Relaxed structures: Cu2InAlS2Se2

One point defect at a time was put into Cu2InAlS2Se2: Al vacancy; Cu vacancy (site 1 of 2). The perfect cell has 32 atoms. Its lattice was held, and the atoms relaxed.

Cu2InAlS2Se2 (C2), relaxed in r2SCAN+D3(BJ):
{"group": "C2", "cell": {"a": 7.78, "b": 11.035, "c": 5.512, "beta": 134.78}, "sites": [["Al", "2b", 0, 0.2295, 0.5], ["Cu", "2a", 0, 0.9999, 0], ["Cu", "2b", 0, 0.7209, 0.5], ["In", "2a", 0, 0.4868, 0], ["S", "4c", 0.2331, 0.1163, 0.4774], ["Se", "4c", 0.2307, 0.8518, 0.9985]]}

A neutral Al vacancy in Cu2InAlS2Se2 (C2), 32-atom cell, spin-polarized, relaxed in r2SCAN:
{"group": "C2", "cell": {"a": 17.503, "b": 11.092, "c": 7.869, "beta": 116.65}, "sites": [["Al", "2b", 0, 0.3583, 0.5], ["Al", "4c", 0.2497, 0.3538, 0.2516], ["Cu", "2a", 0, 0.3476, 0], ["Cu", "2b", 0, 0.863, 0.5], ["Cu", "4c", 0.1191, 0.1194, 0.374], ["Cu", "4c", 0.1294, 0.6244, 0.8788], ["Cu", "4c", 0.2497, 0.341, 0.7487], ["In", "4c", 0.1171, 0.1064, 0.8677], ["In", "4c", 0.1251, 0.6203, 0.3581], ["S", "4c", 0.1209, 0.2415, 0.6106], ["S", "4c", 0.1272, 0.7417, 0.6337], ["S", "4c", 0.1276, 0.2394, 0.1397], ["S", "4c", 0.1277, 0.7426, 0.1046], ["Se", "4c", 0.0092, 0.4803, 0.7603], ["Se", "4c", 0.0123, 0.9699, 0.2514], ["Se", "4c", 0.2429, 0.9774, 0.4903], ["Se", "4c", 0.2432, 0.4768, 0.9918]]}

A neutral Al vacancy in Cu2InAlS2Se2 (C2), 32-atom cell, spin-polarized, relaxed in PBEsol:
{"group": "C2", "cell": {"a": 17.356, "b": 11.043, "c": 7.813, "beta": 116.59}, "sites": [["Al", "2b", 0, 0.3581, 0.5], ["Al", "4c", 0.2496, 0.3538, 0.2507], ["Cu", "2a", 0, 0.3477, 0], ["Cu", "2b", 0, 0.8608, 0.5], ["Cu", "4c", 0.1192, 0.1186, 0.3731], ["Cu", "4c", 0.1291, 0.626, 0.8793], ["Cu", "4c", 0.2492, 0.3412, 0.7486], ["In", "4c", 0.1163, 0.1058, 0.8667], ["In", "4c", 0.1251, 0.6211, 0.3571], ["S", "4c", 0.1221, 0.24, 0.6095], ["S", "4c", 0.1255, 0.7418, 0.6344], ["S", "4c", 0.1258, 0.2388, 0.1402], ["S", "4c", 0.1261, 0.7463, 0.1022], ["Se", "4c", 0.0106, 0.4808, 0.7646], ["Se", "4c", 0.0132, 0.9666, 0.25], ["Se", "4c", 0.2419, 0.9776, 0.4868], ["Se", "4c", 0.2419, 0.4775, 0.9873]]}

A neutral Al vacancy in Cu2InAlS2Se2 (C2), 32-atom cell, spin-polarized, relaxed in r2SCAN+D3(BJ):
{"group": "C2", "cell": {"a": 17.404, "b": 11.035, "c": 7.825, "beta": 116.62}, "sites": [["Al", "2b", 0, 0.358, 0.5], ["Al", "4c", 0.2496, 0.354, 0.2515], ["Cu", "2a", 0, 0.3473, 0], ["Cu", "2b", 0, 0.8627, 0.5], ["Cu", "4c", 0.1193, 0.1185, 0.3739], ["Cu", "4c", 0.1291, 0.6251, 0.8786], ["Cu", "4c", 0.2498, 0.341, 0.7493], ["In", "4c", 0.1166, 0.1057, 0.8676], ["In", "4c", 0.1246, 0.6212, 0.3568], ["S", "4c", 0.1211, 0.2407, 0.6108], ["S", "4c", 0.126, 0.7448, 0.1026], ["S", "4c", 0.1269, 0.7421, 0.6336], ["S", "4c", 0.1274, 0.2391, 0.1399], ["Se", "4c", 0.0095, 0.4803, 0.761], ["Se", "4c", 0.0126, 0.9679, 0.249], ["Se", "4c", 0.2428, 0.4773, 0.9912], ["Se", "4c", 0.2433, 0.9777, 0.4902]]}

A neutral Cu vacancy (site 1 of 2) in Cu2InAlS2Se2 (C2), 32-atom cell, relaxed in r2SCAN:
{"group": "C2", "cell": {"a": 17.503, "b": 11.092, "c": 7.869, "beta": 116.65}, "sites": [["Al", "4c", 0.1229, 0.978, 0.8682], ["Al", "4c", 0.1266, 0.4793, 0.3731], ["Cu", "2b", 0, 0.2489, 0.5], ["Cu", "4c", 0.122, 0.9713, 0.3714], ["Cu", "4c", 0.1253, 0.4739, 0.883], ["Cu", "4c", 0.248, 0.7477, 0.7477], ["In", "2a", 0, 0.2362, 0], ["In", "2b", 0, 0.7432, 0.5], ["In", "4c", 0.2442, 0.7338, 0.2429], ["S", "4c", 0.0033, 0.3657, 0.2645], ["S", "4c", 0.0041, 0.865, 0.767], ["S", "4c", 0.2473, 0.8665, 0.9852], ["S", "4c", 0.2494, 0.3654, 0.4889], ["Se", "4c", 0.1095, 0.6038, 0.1131], ["Se", "4c", 0.1178, 0.1051, 0.6153], ["Se", "4c", 0.1324, 0.6001, 0.634], ["Se", "4c", 0.1346, 0.1017, 0.1326]]}

A neutral Cu vacancy (site 1 of 2) in Cu2InAlS2Se2 (C2), 32-atom cell, relaxed in PBEsol:
{"group": "C2", "cell": {"a": 17.356, "b": 11.043, "c": 7.813, "beta": 116.59}, "sites": [["Al", "4c", 0.1229, 0.9777, 0.8679], ["Al", "4c", 0.1267, 0.4794, 0.3724], ["Cu", "2b", 0, 0.2493, 0.5], ["Cu", "4c", 0.1216, 0.9708, 0.3707], ["Cu", "4c", 0.125, 0.4744, 0.8847], ["Cu", "4c", 0.2478, 0.7477, 0.7475], ["In", "2a", 0, 0.2361, 0], ["In", "2b", 0, 0.7433, 0.5], ["In", "4c", 0.2441, 0.7337, 0.2424], ["S", "4c", 0.0016, 0.3659, 0.2646], ["S", "4c", 0.003, 0.8633, 0.7698], ["S", "4c", 0.249, 0.8652, 0.5115], ["S", "4c", 0.2491, 0.8666, 0.9848], ["Se", "4c", 0.1067, 0.6059, 0.1085], ["Se", "4c", 0.1166, 0.105, 0.6109], ["Se", "4c", 0.1334, 0.6, 0.6379], ["Se", "4c", 0.1359, 0.1015, 0.1363]]}

A neutral Cu vacancy (site 1 of 2) in Cu2InAlS2Se2 (C2), 32-atom cell, relaxed in r2SCAN+D3(BJ):
{"group": "C2", "cell": {"a": 17.404, "b": 11.035, "c": 7.825, "beta": 116.62}, "sites": [["Al", "4c", 0.1229, 0.9775, 0.8684], ["Al", "4c", 0.1265, 0.4798, 0.3726], ["Cu", "2b", 0, 0.2488, 0.5], ["Cu", "4c", 0.1216, 0.9705, 0.3706], ["Cu", "4c", 0.125, 0.4745, 0.8839], ["Cu", "4c", 0.2481, 0.7476, 0.7479], ["In", "2a", 0, 0.2362, 0], ["In", "2b", 0, 0.7432, 0.5], ["In", "4c", 0.2444, 0.7338, 0.243], ["S", "4c", 0.003, 0.3659, 0.2645], ["S", "4c", 0.0042, 0.8634, 0.7695], ["S", "4c", 0.2478, 0.8668, 0.9854], ["S", "4c", 0.2494, 0.3656, 0.4885], ["Se", "4c", 0.1085, 0.6056, 0.1123], ["Se", "4c", 0.1175, 0.1045, 0.6145], ["Se", "4c", 0.1326, 0.6001, 0.6347], ["Se", "4c", 0.1347, 0.1015, 0.1331]]}
